Computed properties of La2In2Si3Ge (P3m1)

La2In2Si3Ge was derived from LaAlSi2 (P-3m1) by replacing Al by In, then replacing 25% of the Si by Ge in an ordered pattern.

Structure relaxed by r2SCAN in a DFT program. Relaxed separately: PBEsol and the machine-learned potential MACE-MPA-0.

Computing times, on virtual CPUs of a shared AMD EPYC server
Method | k-points | One run
r2SCAN | 11×11×4 | 83 s on 1 CPU
PBEsol | 11×11×4 | 57 s on 1 CPU
MACE-MPA-0 | n/a | under 1 s on 1 CPU
One run is the wall time to compute the 8-atom cell from scratch, at fixed geometry with those k-points, plus any analysis of its bands, orbitals and charges, which differs between methods.

The density of states is a broadened average over interpolated bands, and can be 20% or more from the value at the Fermi level itself.

The crystal is trigonal (P3m1). Its primitive cell in extended XYZ format, in Å:
8
Lattice="0 -3.7885 2.1873 0 3.7885 2.1873 -11.6795 0 0" pbc="T T T"
In -4.793 1.263 2.187
In -6.886 -1.263 2.187
Ge -0.111 1.263 2.187
Si -11.568 -1.263 2.187
Si -7.669 1.263 2.187
Si -4.009 -1.263 2.187
La -2.056 0 0
La -9.625 0 0

At 0 K, r2SCAN finds no imaginary vibration at the zone centre. Its r2SCAN energy of mixing from LaInSi2 and LaInGe2 in the P-3m1 structure is +20 meV/atom.

Property | Method and value
Formation energy (eV/atom) | r2SCAN gives −0.462, PBEsol gives −0.432, MACE-MPA-0 gives −0.406
Volume per atom (Å³) | r2SCAN gives 24.20, PBEsol gives 23.31, MACE-MPA-0 gives 24.12
Bulk modulus (GPa) | PBEsol gives 70, MACE-MPA-0 gives 65
Density of states within 0.4 eV of E_F (states/eV per atom) | r2SCAN gives 0.36, PBEsol gives 0.39
Shear modulus (GPa) | PBEsol gives 31, MACE-MPA-0 gives 25
Debye temperature from elasticity (K) | PBEsol gives 266, MACE-MPA-0 gives 243

It has no band gap in r2SCAN.